Ti5In2Sn (I4/mmm)

The starting structure is a calculated one from the Alexandria database (agm005833175).

Structure relaxed by r2SCAN in our DFT code. Also run on that structure: the hybrid HSE06 (our DFT code). Relaxed separately: PBEsol (our DFT code) and the machine-learned potential SevenNet-0.

Computing times, on virtual CPUs of a shared AMD EPYC server
Method | k-points | One run
r2SCAN (our DFT code) | 10×10×10 | 79 s on 1 CPU
r2SCAN (VASP) | 10×10×10 | not given
PBEsol (our DFT code) | 10×10×10 | 51 s on 1 CPU
r2SCAN (our DFT code, second run) | 10×10×10 | 64 s on 2 CPUs
HSE06 (our DFT code) | 10×10×10 | 54 s on 16 CPUs
HISS (our DFT code) | 10×10×10 | 47 s on 16 CPUs
SevenNet-0 | n/a | under 1 s on 1 CPU
One run is the wall time to compute the 8-atom cell from scratch, at fixed geometry with those k-points, plus any analysis of its bands, orbitals and charges, which differs between methods.

HSE06 tends to make a metal's bands too wide and its moments too large, so a GGA is often nearer to measurement. The density of states is a broadened average over interpolated bands, and can be 20% or more from the value at the Fermi level itself.

The crystal is tetragonal (I4/mmm). Its primitive cell in POSCAR format:
Ti5In2Sn
1.0
0 -4.1607 0
-4.1607 0 0
2.0803 -2.0803 -8.5241
Ti In Sn
5 2 1
Direct
0 0 0
0.6208 0.8792 0.7584
0.3792 0.1208 0.2416
0.1208 0.3792 0.7584
0.8792 0.6208 0.2416
0.2489 0.7511 0.5021
0.7511 0.2489 0.4979
0.5 0.5 0

Property | r2SCAN | HSE06 | PBEsol | SevenNet-0
Formation energy (eV/atom) | −0.300 | n/a | −0.293 | −0.281
Volume per atom (Å³) | 18.45 | n/a | 17.93 | 18.70
Bulk modulus (GPa) | n/a | n/a | 116 | 98
Density of states at E_F (states/eV per atom) | 0.94 | 0.65 | 1.05 | n/a
Shear modulus (GPa) | n/a | n/a | 59 | 20
Debye temperature from elasticity (K) | n/a | n/a | 373 | 225
Highest phonon at Γ (cm⁻¹) | n/a | n/a | 248 | 203

It has no band gap in r2SCAN, and the states at the Fermi level are mainly Ti d. It has none in HSE06 or HISS either.

At 0 K, PBEsol finds no imaginary vibration at the zone centre.